Crystal record: Sc5SiTe4 (I4/m)

The starting structure is a calculated one from the Alexandria database (agm006131404).

We optimised the atoms and lattice with plane-wave r2SCAN in our DFT code, keeping the symmetry. We then ran the hybrid HSE06 (our DFT code) on the result. For comparison we relaxed it with PBEsol (our DFT code) and the machine-learned potential PET-OMat-S.

Computing times, on virtual CPUs of a shared AMD EPYC server
Method | k-points | One run
r2SCAN (our DFT code) | 7×7×7 | 74 s on 1 CPU
r2SCAN (GPAW) | 7×7×7 | not given
PBEsol (our DFT code) | 7×7×7 | 55 s on 1 CPU
r2SCAN+D3(BJ)-ATM (our DFT code) | 7×7×7 | 54 s on 1 CPU
HSE06 (our DFT code) | 7×7×7 | 46 s on 16 CPUs
HSE12s (our DFT code) | 7×7×7 | 53 s on 16 CPUs
PET-OMat-S | n/a | under 1 s on 1 CPU
One run is the wall time to compute the 10-atom cell from scratch, at fixed geometry with those k-points, plus any analysis of its bands, orbitals and charges, which differs between methods.

HSE06 tends to make a metal's bands too wide and its moments too large, so a GGA is often nearer to measurement. The density of states is a broadened average over interpolated bands, and can be 20% or more from the value at the Fermi level itself.

The crystal is tetragonal (I4/m). Its primitive cell in fractional coordinates:
a, b, c = 7.146, 7.146, 7.146 Å; α, β, γ = 99.4°, 99.4°, 132.34°
Si 0.5 0.5 0
Sc 0 0 0
Sc 0.4077 0.234 0.6417
Sc 0.5923 0.766 0.3583
Sc 0.234 0.5923 0.8263
Sc 0.766 0.4077 0.1737
Te 0.6946 0.093 0.7877
Te 0.3054 0.907 0.2123
Te 0.093 0.3054 0.3984
Te 0.907 0.6946 0.6016

Property | r2SCAN | HSE06 | PBEsol | PET-OMat-S
Formation energy (eV/atom) | −1.261 | n/a | −1.136 | −1.086
Volume per atom (Å³) | 24.67 | n/a | 23.57 | 24.81
Bulk modulus (GPa) | n/a | n/a | 70 | 59
Density of states at E_F (states/eV per atom) | 0.59 | 0.50 | 0.59 | n/a
Shear modulus (GPa) | n/a | n/a | 38 | 30
Debye temperature from elasticity (K) | n/a | n/a | 306 | 277
Highest phonon at Γ (cm⁻¹) | n/a | n/a | 367 | 363

It has no band gap in r2SCAN, and the states at the Fermi level are mainly Sc d. It has none in HSE06 or HSE12s either.

At 0 K, PBEsol finds no imaginary vibration at the zone centre.